Relaxed structures: In4Al3NAs6

In In4Al3NAs6, every As atom was replaced by P or Sb. Each began in the structure of In4Al3NAs6, and the atoms and the lattice relaxed within its symmetry.

In4Al3NP6 (R3m), relaxed in PBEsol (VASP):
{"group": "R3m", "cell": {"a": 3.94, "c": 67.888}, "sites": [["Al", "3a", 0, 0, 0.1397], ["Al", "3a", 0, 0, 0.2892], ["Al", "3a", 0, 0, 0.427], ["In", "3a", 0, 0, 0.0044], ["In", "3a", 0, 0, 0.5732], ["In", "3a", 0, 0, 0.711], ["In", "3a", 0, 0, 0.8548], ["N", "3a", 0, 0, 0.6792], ["P", "3a", 0, 0, 0.1048], ["P", "3a", 0, 0, 0.2544], ["P", "3a", 0, 0, 0.3924], ["P", "3a", 0, 0, 0.5361], ["P", "3a", 0, 0, 0.8174], ["P", "3a", 0, 0, 0.9666]]}

In4Al3NSb6 (R3m), unstable to distortion according to a learned potential, relaxed in PBEsol (VASP):
{"group": "R3m", "cell": {"a": 4.354, "c": 75.341}, "sites": [["Al", "3a", 0, 0, 0.1393], ["Al", "3a", 0, 0, 0.2907], ["Al", "3a", 0, 0, 0.4252], ["In", "3a", 0, 0, 0.0068], ["In", "3a", 0, 0, 0.5737], ["In", "3a", 0, 0, 0.7075], ["In", "3a", 0, 0, 0.8551], ["N", "3a", 0, 0, 0.6792], ["Sb", "3a", 0, 0, 0.1039], ["Sb", "3a", 0, 0, 0.2552], ["Sb", "3a", 0, 0, 0.3901], ["Sb", "3a", 0, 0, 0.5366], ["Sb", "3a", 0, 0, 0.8178], ["Sb", "3a", 0, 0, 0.9688]]}

In4Al3NP6 (R3m), held on the lattice of In4Al3NAs6, relaxed in r2SCAN (VASP):
{"group": "R3m", "cell": {"a": 4.077, "c": 70.218}, "sites": [["Al", "3a", 0, 0, 0.5731], ["Al", "3a", 0, 0, 0.7113], ["Al", "3a", 0, 0, 0.8605], ["In", "3a", 0, 0, 0.145], ["In", "3a", 0, 0, 0.2886], ["In", "3a", 0, 0, 0.4267], ["In", "3a", 0, 0, 0.9957], ["N", "3a", 0, 0, 0.3201], ["P", "3a", 0, 0, 0.0337], ["P", "3a", 0, 0, 0.1827], ["P", "3a", 0, 0, 0.4641], ["P", "3a", 0, 0, 0.6076], ["P", "3a", 0, 0, 0.7458], ["P", "3a", 0, 0, 0.8952]]}

In4Al3NP6 (R3m), held on the lattice of In4Al3NAs6, relaxed in PBEsol (VASP):
{"group": "R3m", "cell": {"a": 4.069, "c": 70.157}, "sites": [["Al", "3a", 0, 0, 0.1396], ["Al", "3a", 0, 0, 0.2888], ["Al", "3a", 0, 0, 0.4269], ["In", "3a", 0, 0, 0.0044], ["In", "3a", 0, 0, 0.5732], ["In", "3a", 0, 0, 0.7113], ["In", "3a", 0, 0, 0.855], ["N", "3a", 0, 0, 0.6798], ["P", "3a", 0, 0, 0.1048], ["P", "3a", 0, 0, 0.2541], ["P", "3a", 0, 0, 0.3923], ["P", "3a", 0, 0, 0.5359], ["P", "3a", 0, 0, 0.8175], ["P", "3a", 0, 0, 0.9664]]}
